Crystal record: VNbAs2P2 (Cm)

VNbAs2P2 was modelled from TaNbAs2P2 (Cm; itself made from NbAs2 by substitution) by replacing Ta by V.

Method
The geometry is from r2SCAN (VASP, 500 eV cutoff) under symmetry constraints. Values from PBEsol (VASP) follow a separate relaxation.

Computing times, on virtual CPUs of a shared Intel Xeon server
Method | k-points | One run
r2SCAN (VASP) | 13×13×6 | not given
PBEsol (VASP) | 13×13×6 | not given
revTPSS (VASP) | 13×13×6 | not given
HSE06 (VASP) | 7×7×3 | not given
PBEsol+DMFT (w2dynamics) | 12×12×12 | 28 min on 8 CPUs
One run is the wall time to compute the 6-atom cell from scratch, at fixed geometry with those k-points, plus any analysis of its bands, orbitals and charges, which differs between methods. DMFT's k-points and times are for primitive cells, which can have fewer atoms, and one run covers its bands and all the iterations of its loop.

The formation energy's elemental references include orthorhombic P. The thermal expansion is from quasi-harmonic theory to first order, for the perfect crystal. Against 74 measured crystals, r2SCAN's mean coefficient was typically 10% off, and one time in ten 30% or more. PBEsol's was no worse, at 9% and 21%. The phonons were computed in supercells, with k-meshes of their own. The learned potential's expansion is only a rough guide: typically 10% off PBEsol's, and at times a third or more. The heat capacity is that of harmonic phonons and any free electrons at the static lattice, with the work of expansion. Against 65 measured crystals, the heat capacity in r2SCAN or PBEsol was typically 1.5% off, and one time in ten 5% or more.

Structure
The crystal is monoclinic (Cm). Its primitive cell in extended XYZ format, in Å:
6
Lattice="4.4831 -1.6403 -0.014 4.4831 1.6403 -0.014 -3.7113 0 6.5559" pbc="T T T"
P 5.919 0 3.124
P 2.013 0 5.834
As -0.736 0 3.524
As 3.241 0 0.591
Nb 0.708 0 1.287
V 4.62 0 5.223

Properties
Property | Method and value
Formation energy (eV/atom) | r2SCAN gives −0.574, PBEsol gives −0.602
Volume per atom (Å³) | r2SCAN gives 16.04, PBEsol gives 15.61
Mean linear thermal expansion coefficient at 300 K (10⁻⁶/K) | r2SCAN gives 7.19
Heat capacity at constant pressure at 300 K (J/(K·mol of atoms)) | r2SCAN gives 22.3

It has no band gap in r2SCAN. Dynamical mean-field theory (PBEsol+DMFT in w2dynamics; U = 3 eV and J = 0.48 eV on Nb d; U = 4.9 eV and J = 0.64 eV on V d; a static U of 2 eV on As p and 2 eV on P p) describes the paramagnet at 600 K. Such results depend on U and J, and some true Mott insulators stay metals. The paramagnet is a Fermi liquid. It has a mass enhancement of 1.1 and no large unscreened d moment.

Stability
At 0 K, r2SCAN finds no imaginary vibration at the zone centre.